Relaxed structures: RuSn2

In RuSn2, one Sn atom in 16 was replaced by Mn, Fe or Zn. All runs used one cell of 24 atoms, in which the atoms and the lattice relaxed.

Mn substituting for Sn in RuSn2 (I4/mcm), 1 in 16, spin-polarized, relaxed in r2SCAN:
{"group": "Imm2", "cell": {"a": 9.027, "b": 11.537, "c": 8.955}, "sites": [["Mn", "2b", 0, 0.5, 0.3025], ["Ru", "8e", 0.2445, 0.1263, 0.7495], ["Ru", "8e", 0.2494, 0.3754, 0.7526], ["Sn", "2a", 0, 0, 0.3348], ["Sn", "2a", 0, 0, 0.6622], ["Sn", "2b", 0, 0.5, 0.6643], ["Sn", "4c", 0.1643, 0.5, 0.0046], ["Sn", "4c", 0.1685, 0, 0.9978], ["Sn", "4d", 0, 0.2514, 0.8421], ["Sn", "4d", 0, 0.2557, 0.1707], ["Sn", "8e", 0.1625, 0.2542, 0.4994]]}

Mn substituting for Sn in RuSn2 (I4/mcm), 1 in 16, spin-polarized, relaxed in PBEsol:
{"group": "Imm2", "cell": {"a": 8.987, "b": 11.4, "c": 8.906}, "sites": [["Mn", "2b", 0, 0.5, 0.2989], ["Ru", "8e", 0.2464, 0.1255, 0.7509], ["Ru", "8e", 0.2491, 0.3753, 0.7526], ["Sn", "2a", 0, 0, 0.3362], ["Sn", "2a", 0, 0, 0.6631], ["Sn", "2b", 0, 0.5, 0.6534], ["Sn", "4c", 0.1631, 0.5, 0.0043], ["Sn", "4c", 0.1675, 0, 0.9989], ["Sn", "4d", 0, 0.2518, 0.8426], ["Sn", "4d", 0, 0.2557, 0.171], ["Sn", "8e", 0.1622, 0.2531, 0.5003]]}

Mn substituting for Sn in RuSn2 (I4/mcm), 1 in 16, spin-polarized, relaxed in HSE06:
{"group": "Imm2", "cell": {"a": 8.963, "b": 11.544, "c": 8.905}, "sites": [["Mn", "2b", 0, 0.5, 0.3058], ["Ru", "8e", 0.2437, 0.1266, 0.7487], ["Ru", "8e", 0.2493, 0.3753, 0.7518], ["Sn", "2a", 0, 0, 0.3323], ["Sn", "2a", 0, 0, 0.6621], ["Sn", "2b", 0, 0.5, 0.6782], ["Sn", "4c", 0.1662, 0.5, 0.0044], ["Sn", "4c", 0.1688, 0, 0.9974], ["Sn", "4d", 0, 0.2499, 0.8404], ["Sn", "4d", 0, 0.2553, 0.1704], ["Sn", "8e", 0.1638, 0.2535, 0.4987]]}

Fe substituting for Sn in RuSn2 (I4/mcm), 1 in 16, spin-polarized, relaxed in r2SCAN:
{"group": "Imm2", "cell": {"a": 8.996, "b": 11.546, "c": 8.944}, "sites": [["Fe", "2b", 0, 0.5, 0.2932], ["Ru", "8e", 0.2476, 0.3751, 0.7517], ["Ru", "8e", 0.2491, 0.1245, 0.7517], ["Sn", "2a", 0, 0, 0.3351], ["Sn", "2a", 0, 0, 0.6636], ["Sn", "2b", 0, 0.5, 0.661], ["Sn", "4c", 0.1637, 0.5, 0.0039], ["Sn", "4c", 0.1689, 0, 0.9991], ["Sn", "4d", 0, 0.2493, 0.8419], ["Sn", "4d", 0, 0.2544, 0.1708], ["Sn", "8e", 0.1629, 0.2518, 0.5005]]}

Fe substituting for Sn in RuSn2 (I4/mcm), 1 in 16, spin-polarized, relaxed in PBEsol:
{"group": "Imm2", "cell": {"a": 8.965, "b": 11.398, "c": 8.904}, "sites": [["Fe", "2b", 0, 0.5, 0.2929], ["Ru", "8e", 0.2479, 0.3749, 0.752], ["Ru", "8e", 0.25, 0.3762, 0.2524], ["Sn", "2a", 0, 0, 0.3364], ["Sn", "2a", 0, 0, 0.6638], ["Sn", "2b", 0, 0.5, 0.651], ["Sn", "4c", 0.1623, 0.5, 0.0031], ["Sn", "4c", 0.1672, 0, 0.0002], ["Sn", "4d", 0, 0.25, 0.8424], ["Sn", "4d", 0, 0.255, 0.1711], ["Sn", "8e", 0.1625, 0.2514, 0.5012]]}

Fe substituting for Sn in RuSn2 (I4/mcm), 1 in 16, spin-polarized, relaxed in HSE06:
{"group": "Imm2", "cell": {"a": 8.936, "b": 11.55, "c": 8.892}, "sites": [["Fe", "2b", 0, 0.5, 0.2956], ["Ru", "8e", 0.2474, 0.1253, 0.7509], ["Ru", "8e", 0.2475, 0.3751, 0.7506], ["Sn", "2a", 0, 0, 0.3325], ["Sn", "2a", 0, 0, 0.6636], ["Sn", "2b", 0, 0.5, 0.6759], ["Sn", "4c", 0.1657, 0.5, 0.0045], ["Sn", "4c", 0.1691, 0, 0.9984], ["Sn", "4d", 0, 0.2481, 0.8405], ["Sn", "4d", 0, 0.2548, 0.1708], ["Sn", "8e", 0.1641, 0.2516, 0.4996]]}

Zn substituting for Sn in RuSn2 (I4/mcm), 1 in 16, relaxed in r2SCAN:
{"group": "Imm2", "cell": {"a": 8.972, "b": 11.566, "c": 9.001}, "sites": [["Ru", "8e", 0.2481, 0.3744, 0.7499], ["Ru", "8e", 0.25, 0.1243, 0.7505], ["Sn", "2a", 0, 0, 0.333], ["Sn", "2a", 0, 0, 0.662], ["Sn", "2b", 0, 0.5, 0.6897], ["Sn", "4c", 0.1653, 0.5, 0.0026], ["Sn", "4c", 0.1688, 0, 0.9987], ["Sn", "4d", 0, 0.2449, 0.8403], ["Sn", "4d", 0, 0.2535, 0.1672], ["Sn", "8e", 0.1625, 0.2509, 0.4998], ["Zn", "2b", 0, 0.5, 0.2965]]}

Zn substituting for Sn in RuSn2 (I4/mcm), 1 in 16, relaxed in PBEsol:
{"group": "Imm2", "cell": {"a": 8.954, "b": 11.397, "c": 8.951}, "sites": [["Ru", "8e", 0.2488, 0.1242, 0.7502], ["Ru", "8e", 0.2497, 0.3747, 0.7514], ["Sn", "2a", 0, 0, 0.3353], ["Sn", "2a", 0, 0, 0.6615], ["Sn", "2b", 0, 0.5, 0.6644], ["Sn", "4c", 0.1624, 0.5, 0.0018], ["Sn", "4c", 0.1666, 0, 0.9993], ["Sn", "4d", 0, 0.2485, 0.8399], ["Sn", "4d", 0, 0.2546, 0.1675], ["Sn", "8e", 0.1622, 0.2516, 0.5002], ["Zn", "2b", 0, 0.5, 0.3143]]}

Zn substituting for Sn in RuSn2 (I4/mcm), 1 in 16, relaxed in HSE06:
{"group": "Imm2", "cell": {"a": 8.914, "b": 11.554, "c": 8.933}, "sites": [["Ru", "8e", 0.248, 0.3748, 0.7494], ["Ru", "8e", 0.2492, 0.1249, 0.7505], ["Sn", "2a", 0, 0, 0.3317], ["Sn", "2a", 0, 0, 0.6632], ["Sn", "2b", 0, 0.5, 0.6888], ["Sn", "4c", 0.1658, 0.5, 0.0031], ["Sn", "4c", 0.169, 0, 0.9983], ["Sn", "4d", 0, 0.2455, 0.8387], ["Sn", "4d", 0, 0.2533, 0.168], ["Sn", "8e", 0.1638, 0.2501, 0.4996], ["Zn", "2b", 0, 0.5, 0.302]]}
